Relaxed structures: Ga4AsSb3

In Ga4AsSb3, every Ga atom was replaced by B or Al. Each began in the structure of Ga4AsSb3, and the atoms and the lattice relaxed within its symmetry.

Ga4AsSb3 (I-42m), relaxed in PBEsol (VASP):
{"group": "I-42m", "cell": {"a": 6.005, "c": 11.99}, "sites": [["As", "2a", 0, 0, 0], ["Ga", "8i", 0.2373, 0.2373, 0.1206], ["Sb", "2b", 0, 0, 0.5], ["Sb", "4d", 0, 0.5, 0.25]]}

Ga4AsSb3 (I-42m), relaxed in PBEsol+D3 (SIESTA):
{"group": "I-42m", "cell": {"a": 6.007, "c": 12.006}, "sites": [["As", "2a", 0, 0, 0], ["Ga", "8i", 0.2377, 0.2377, 0.1208], ["Sb", "2b", 0, 0, 0.5], ["Sb", "4d", 0, 0.5, 0.25]]}

B4AsSb3 (I-42m), relaxed in PBEsol (VASP):
{"group": "I-42m", "cell": {"a": 5.122, "c": 10.227}, "sites": [["As", "2a", 0, 0, 0], ["B", "8i", 0.2342, 0.2342, 0.1196], ["Sb", "2b", 0, 0, 0.5], ["Sb", "4d", 0, 0.5, 0.25]]}

B4AsSb3 (I-42m), relaxed in r2SCAN (GPAW):
{"group": "I-42m", "cell": {"a": 5.126, "c": 10.236}, "sites": [["As", "2a", 0, 0, 0], ["B", "8i", 0.2349, 0.2349, 0.12], ["Sb", "2b", 0, 0, 0.5], ["Sb", "4d", 0, 0.5, 0.25]]}

B4AsSb3 (I-42m), relaxed in PBEsol+D3 (SIESTA):
{"group": "I-42m", "cell": {"a": 5.13, "c": 10.248}, "sites": [["As", "2a", 0, 0, 0], ["B", "8i", 0.2352, 0.2352, 0.12], ["Sb", "2b", 0, 0, 0.5], ["Sb", "4d", 0, 0.5, 0.25]]}

Al4AsSb3 (I-42m), relaxed in PBEsol+D3 (SIESTA):
{"group": "I-42m", "cell": {"a": 6.041, "c": 12.072}, "sites": [["Al", "8i", 0.2371, 0.2371, 0.1203], ["As", "2a", 0, 0, 0], ["Sb", "2b", 0, 0, 0.5], ["Sb", "4d", 0, 0.5, 0.25]]}

Al4AsSb3 (I-42m), held on the lattice of Ga4AsSb3, relaxed in PBEsol (VASP):
{"group": "I-42m", "cell": {"a": 6.005, "c": 11.991}, "sites": [["Al", "8i", 0.2364, 0.2364, 0.1201], ["As", "2a", 0, 0, 0], ["Sb", "2b", 0, 0, 0.5], ["Sb", "4d", 0, 0.5, 0.25]]}

Al4AsSb3 (I-42m), held on the lattice of Ga4AsSb3, relaxed in r2SCAN (GPAW):
{"group": "I-42m", "cell": {"a": 6.014, "c": 12.01}, "sites": [["Al", "8i", 0.2368, 0.2368, 0.1202], ["As", "2a", 0, 0, 0], ["Sb", "2b", 0, 0, 0.5], ["Sb", "4d", 0, 0.5, 0.25]]}

Al4AsSb3 (I-42m), held on the lattice of Ga4AsSb3, relaxed in PBEsol+D3 (SIESTA):
{"group": "I-42m", "cell": {"a": 6.007, "c": 12.006}, "sites": [["Al", "8i", 0.237, 0.237, 0.1203], ["As", "2a", 0, 0, 0], ["Sb", "2b", 0, 0, 0.5], ["Sb", "4d", 0, 0.5, 0.25]]}
